Relaxed structures: YScInN3

The Sc and Y atoms of YScInN3 were arranged in different patterns on the sites that they share. All patterns used one cell of 12 atoms with 4 of these sites, and the atoms and the lattice relaxed.

YScInN3 (C2/m), C2/m order with 57% unlike pairs, relaxed in r2SCAN (VASP):
{"group": "C2/m", "cell": {"a": 10.394, "b": 4.736, "c": 6.671, "beta": 108.48}, "sites": [["In", "4i", 0.0023, 0, 0.2569], ["N", "4i", 0.0011, 0.5, 0.735], ["N", "4i", 0.1699, 0, 0.5783], ["N", "4i", 0.1712, 0, 0.0943], ["Sc", "4i", 0.1641, 0.5, 0.5797], ["Y", "4i", 0.167, 0.5, 0.0871]]}

YScInN3 (C2/m), C2/m order with 57% unlike pairs, relaxed in PBEsol (VASP):
{"group": "C2/m", "cell": {"a": 10.324, "b": 4.705, "c": 6.634, "beta": 108.52}, "sites": [["In", "4i", 0.002, 0, 0.2567], ["N", "4i", 0.0011, 0.5, 0.7351], ["N", "4i", 0.171, 0, 0.5786], ["N", "4i", 0.1729, 0, 0.0956], ["Sc", "4i", 0.1645, 0.5, 0.5801], ["Y", "4i", 0.1669, 0.5, 0.0871]]}

YScInN3 (C2/m), C2/m order with 71% unlike pairs, relaxed in r2SCAN (VASP):
{"group": "C2/m", "cell": {"a": 10.435, "b": 4.723, "c": 6.68, "beta": 108.56}, "sites": [["In", "2b", 0, 0.5, 0], ["In", "2d", 0, 0.5, 0.5], ["N", "2a", 0, 0, 0], ["N", "2c", 0, 0, 0.5], ["N", "4i", 0.1683, 0.5, 0.8424], ["N", "4i", 0.1738, 0.5, 0.3263], ["Sc", "4i", 0.1684, 0, 0.837], ["Y", "4i", 0.1648, 0, 0.3295]]}

YScInN3 (C2/m), C2/m order with 71% unlike pairs, relaxed in PBEsol (VASP):
{"group": "C2/m", "cell": {"a": 10.367, "b": 4.69, "c": 6.646, "beta": 108.6}, "sites": [["In", "2b", 0, 0.5, 0], ["In", "2d", 0, 0.5, 0.5], ["N", "2a", 0, 0, 0], ["N", "2c", 0, 0, 0.5], ["N", "4i", 0.1692, 0.5, 0.8429], ["N", "4i", 0.1757, 0.5, 0.3269], ["Sc", "4i", 0.1688, 0, 0.837], ["Y", "4i", 0.1647, 0, 0.3294]]}
